Relaxed structures: BiSb3SeTe5

Films of BiSb3SeTe5 with (010) faces were cut to different thicknesses. Each has the bulk's composition, and bare surfaces. Indices refer to the conventional cell of the ordered crystal (Cm). The in-plane lattice was held at the bulk's, and all atoms relaxed.

BiSb3SeTe5 (Cm), relaxed in PBE (VASP):
{"group": "Cm", "cell": {"a": 21.224, "b": 4.312, "c": 7.479, "beta": 96.77}, "sites": [["Bi", "2a", 0.0949, 0, 0.6981], ["Sb", "2a", 0.0949, 0.5, 0.1964], ["Sb", "2a", 0.4019, 0.5, 0.2954], ["Sb", "2a", 0.4028, 0, 0.8077], ["Se", "2a", 0.3342, 0, 0.1094], ["Te", "2a", 0.1775, 0, 0.3827], ["Te", "2a", 0.1785, 0.5, 0.9025], ["Te", "2a", 0.3219, 0.5, 0.6095], ["Te", "2a", 0.495, 0, 0.4963], ["Te", "2a", 0.4984, 0.5, 0.0021]]}

The (010) surface of BiSb3SeTe5 (Cm), 4.3 Å film, relaxed in PBE (VASP):
20
Lattice="7.4789 -0.005 0 -2.4989 21.0786 0 0 0 15.1279" pbc="T T F"
Te 0.955 14.05 5.038
Sb 3.279 12.36 5.202
Te 6.197 10.337 5.317
Bi 1.705 8.494 5.777
Te 4.118 6.794 6.116
Se 4.719 14.106 6.451
Sb -0.572 12.636 6.89
Te -0.935 17.608 7.307
Te 2.472 10.791 7.44
Sb 5.453 8.73 7.57
Sb 4.203 19.269 7.558
Te 3.722 0.252 7.688
Te 0.314 7.068 7.821
Sb 0.677 2.097 8.238
Se 5.968 3.566 8.676
Te 2.869 17.333 9.012
Bi 0.456 19.033 9.351
Te 4.947 20.877 9.811
Sb 4.528 1.821 9.926
Te 2.204 3.51 10.089

The (010) surface of BiSb3SeTe5 (Cm), 6.4 Å film, relaxed in PBE (VASP):
30
Lattice="7.4789 -0.005 0 -2.4989 21.0786 0 0 0 17.2558" pbc="T T F"
Te 4.621 17.086 5.788
Sb 4.32 14.285 6.144
Te 1.577 14.08 6.216
Te 4.216 7.087 6.396
Te -0.791 20.213 6.419
Te -0.949 10.739 6.481
Sb 1.987 18.37 6.479
Bi 1.746 8.906 6.57
Se 0.405 3.2 6.699
Sb 2.508 1.753 7.158
Sb 6.281 2.506 8.628
Te 4.623 5.202 8.628
Te 0.496 7.177 8.628
Sb 5.489 8.958 8.628
Te 2.87 10.791 8.628
Sb 0.165 12.45 8.628
Se 5.426 14.318 8.628
Te 1.206 16.567 8.628
Bi -1.704 18.325 8.628
Te 3.08 19.994 8.628
Sb 2.508 1.753 10.098
Se 0.405 3.2 10.557
Bi 1.746 8.906 10.686
Te -0.949 10.739 10.775
Sb 1.987 18.37 10.777
Te -0.791 20.213 10.837
Te 4.216 7.087 10.86
Te 1.577 14.08 11.039
Sb 4.32 14.285 11.111
Te 4.621 17.086 11.468

The (010) surface of BiSb3SeTe5 (Cm), 8.5 Å film, relaxed in PBE (VASP):
40
Lattice="7.4789 -0.005 0 -2.4989 21.0786 0 0 0 19.3836" pbc="T T F"
Te 3.994 7.024 5.003
Te -1.254 10.691 5.084
Bi 1.523 8.706 5.154
Sb 3.407 12.66 5.3
Te 1.129 14.42 5.451
Se 4.809 14.127 6.891
Te 0.17 6.914 6.992
Sb 5.23 8.584 6.965
Sb -0.4 12.653 7.027
Te 2.471 10.649 7.181
Sb 0.787 1.795 7.602
Se 6.088 3.353 7.629
Te 1.26 21.024 7.632
Te -0.996 17.337 7.659
Sb 4.089 18.923 7.847
Te 2.23 3.596 9.19
Sb 4.675 2.013 9.367
Te 4.091 6.809 9.554
Bi 1.532 8.459 9.714
Te 6.215 10.458 9.717
Bi 0.283 18.999 9.669
Te 4.966 20.997 9.667
Te 2.841 17.348 9.83
Sb 3.426 12.553 10.017
Te 0.981 14.136 10.193
Sb 5.338 8.384 11.536
Te 0.253 6.797 11.724
Te 2.509 10.485 11.751
Sb -0.463 12.334 11.782
Se 4.838 13.892 11.755
Te 3.721 0.11 12.203
Sb 0.849 2.114 12.357
Te -1.08 17.453 12.392
Sb 3.98 19.123 12.419
Se 6.058 3.588 12.493
Te 2.379 3.881 13.932
Sb 4.656 2.121 14.084
Bi 0.273 19.245 14.229
Te -0.004 0.152 14.3
Te 2.745 17.563 14.381
